Computed properties of MgBeZn4Te6 (P3m1)

This crystal was modelled from MgBeZn4Se6 (P3m1; itself made from ZnSe by substitution) by replacing Se by Te.

We optimised the atoms and lattice with plane-wave r2SCAN in our DFT code, keeping the symmetry. We then ran the hybrid HSE06 (VASP) on the result.

Computing times, on virtual CPUs of a shared AMD EPYC server
Method | k-points | One run
r2SCAN (our DFT code) | 7×7×1 | 74 s on 1 CPU
LAK (VASP) | 7×7×1 | not given
revM06 (VASP) | 4×4×1 | not given
HSE06 (VASP) | 4×4×1 | not given
One run is the wall time to compute the 12-atom cell from scratch, at fixed geometry with those k-points, plus any analysis of its bands, orbitals and charges, which differs between methods.

Spin-orbit coupling is left out of the properties listed below, though the crystal holds Te. For the thermal conductivity, force constants were fitted to randomly displaced supercells, with k-meshes of their own, for the phonons' Boltzmann equation with three-phonon, four-phonon and isotope scattering. The crystal is perfect, ordered and at its 0 K volume, and conduction and scattering by electrons are left out. With r2SCAN or PBEsol, half of about 90 measured crystals came within a fifth and nine in ten within a factor of 2, not counting the softest and most anharmonic, for which no value is given. A random alloy can conduct several times less than an ordered one, and tens of times less if its masses differ widely. A learned potential lacks long-range dipole forces, and is typically 10 to 25% from DFT.

Method | Band gap (eV) | Formation energy (eV/atom) | Volume per atom (Å³) | Mean lattice thermal conductivity at 300 K (W/(m K))
r2SCAN | 2.03 | −0.601 | 28.41 | 10.7
HSE06 | 2.46 | n/a | n/a | n/a

In r2SCAN the gap is direct; the valence edge is mainly Te p; the conduction edge is mainly Zn s and Te s. revM06 typically makes a semiconductor's gap 1.3 eV too wide. The hybrid revM06 in the program VASP disagrees on the band gap, giving 4.02 eV. PBEsol in our DFT code disagrees on the formation energy, giving −0.434 eV/atom. MS0 in the program VASP has no result, as its relaxation didn't settle in 14 steps.

At 0 K, r2SCAN finds no imaginary vibration at the zone centre, though PBEsol in our DFT code finds a vibration that is very soft or unstable.

The crystal is trigonal (P3m1). Its primitive cell in extended XYZ format, in Å:
12
Lattice="4.3061 0 0 -2.1531 3.7292 0 0 0 21.2291" pbc="T T T"
Be 0 0 21.081
Mg 0 2.486 3.391
Zn 2.153 1.243 7.142
Zn 0 0 10.674
Zn 0 2.486 14.212
Zn 2.153 1.243 17.747
Te 0 2.486 0.584
Te 2.153 1.243 4.501
Te 0 0 8.033
Te 0 2.486 11.57
Te 2.153 1.243 15.107
Te 0 0 18.641